Relaxed structures: CsTiBr3

In CsTiBr3, every Ti atom was replaced by Sc, V or Hf. Each began in the structure of CsTiBr3, and the atoms and the lattice relaxed within its symmetry.

CsTiBr3 (P63/mmc), spin-polarized, unstable to distortion according to a learned potential, relaxed in PBEsol (GPAW):
{"group": "P6_3/mmc", "cell": {"a": 7.7, "c": 5.811}, "sites": [["Br", "6h", 0.1648, 0.3296, 0.25], ["Cs", "2d", "1/3", "2/3", 0.75], ["Ti", "2a", 0, 0, 0]]}

CsScBr3 (P63/mmc), relaxed in PBEsol (GPAW):
{"group": "P6_3/mmc", "cell": {"a": 7.713, "c": 6.131}, "sites": [["Br", "6h", 0.1672, 0.3344, 0.25], ["Cs", "2d", "1/3", "2/3", 0.75], ["Sc", "2a", 0, 0, 0]]}

CsScBr3 (P63/mmc), held on the lattice of CsTiBr3, relaxed in PBEsol (GPAW):
{"group": "P6_3/mmc", "cell": {"a": 7.7, "c": 5.811}, "sites": [["Br", "6h", 0.1699, 0.3398, 0.25], ["Cs", "2d", "1/3", "2/3", 0.75], ["Sc", "2a", 0, 0, 0]]}
